Relaxed structures: Ba2BiTaO6

In Ba2BiTaO6, every Bi atom was replaced by Al, Sc, As or La. Each began in the structure of Ba2BiTaO6, and the atoms and the lattice relaxed within its symmetry.

Ba2ScTaO6 (Pmm2), relaxed in PBEsol (VASP):
{"group": "Pmm2", "cell": {"a": 4.083, "b": 8.274, "c": 4.091}, "sites": [["Ba", "2g", 0, 0.2716, 0.9586], ["O", "1a", 0, 0, 0.4645], ["O", "1b", 0, 0.5, 0.4617], ["O", "1c", 0.5, 0, 0.9663], ["O", "1d", 0.5, 0.5, 0.9626], ["O", "2h", 0.5, 0.2354, 0.4676], ["Sc", "1d", 0.5, 0.5, 0.462], ["Ta", "1c", 0.5, 0, 0.45]]}
